ZrNb2MoS8 (Cm)

ZrNb2MoS8 was derived from ZrTa2MoS8 (Cm; itself made from MoS2 by substitution) by replacing Ta by Nb.

We optimised the atoms and lattice with plane-wave r2SCAN+D3(BJ) in VASP, keeping the symmetry. We then ran optPBE-vdW (VASP) on the result. For comparison we relaxed it with rev-vdW-DF2 (VASP).

Computing times, on virtual CPUs of a shared AMD EPYC server
Method | k-points | One run
r2SCAN+D3(BJ) (VASP) | 9×6×9 | not given
r2SCAN+D3(BJ) (GPAW) | 9×6×9 | 39 min on 8 CPUs
rev-vdW-DF2 (VASP) | 9×6×9 | not given
optPBE-vdW (VASP) | 9×6×9 | not given
One run is the wall time to compute the 12-atom cell from scratch, at fixed geometry with those k-points, plus any analysis of its bands, orbitals and charges, which differs between methods.

The formation energy's elemental references include the S8 molecule. optPBE-vdW is a nonlocal van der Waals functional whose exchange was fitted to molecular dimers. The density of states is a broadened average over interpolated bands, and can be 20% or more from the value at the Fermi level itself.

data_ZrNb2MoS8
_symmetry_space_group_name_H-M 'Cm'
_symmetry_Int_Tables_number 8
_cell_length_a 25.012
_cell_length_b 3.35
_cell_length_c 5.811
_cell_angle_alpha 90
_cell_angle_beta 103.32
_cell_angle_gamma 90
loop_
_atom_site_label
_atom_site_fract_x
_atom_site_fract_y
_atom_site_fract_z
S1 0.8136 0 0.4848
S2 0.1913 0 0.5347
S3 0.9363 0 0.6075
S4 0.0587 0 0.4032
S5 0.3125 0 0.9741
S6 0.6889 0 0.0126
S7 0.4377 0 0.0974
S8 0.561 0 0.8851
Zr1 0.6249 0 0.2984
Mo1 0.3749 0 0.7104
Nb1 0.125 0 0.7885
Nb2 0.8752 0 0.2035

Property | Method and value
Formation energy (eV/atom) | r2SCAN+D3(BJ) gives −1.257, rev-vdW-DF2 gives −1.198
Volume per atom (Å³) | r2SCAN+D3(BJ) gives 19.74, rev-vdW-DF2 gives 19.60
Density of states within 0.4 eV of E_F (states/eV per atom) | r2SCAN+D3(BJ) gives 0.51, rev-vdW-DF2 gives 0.56, optPBE-vdW gives 0.56

It has no band gap in r2SCAN+D3(BJ).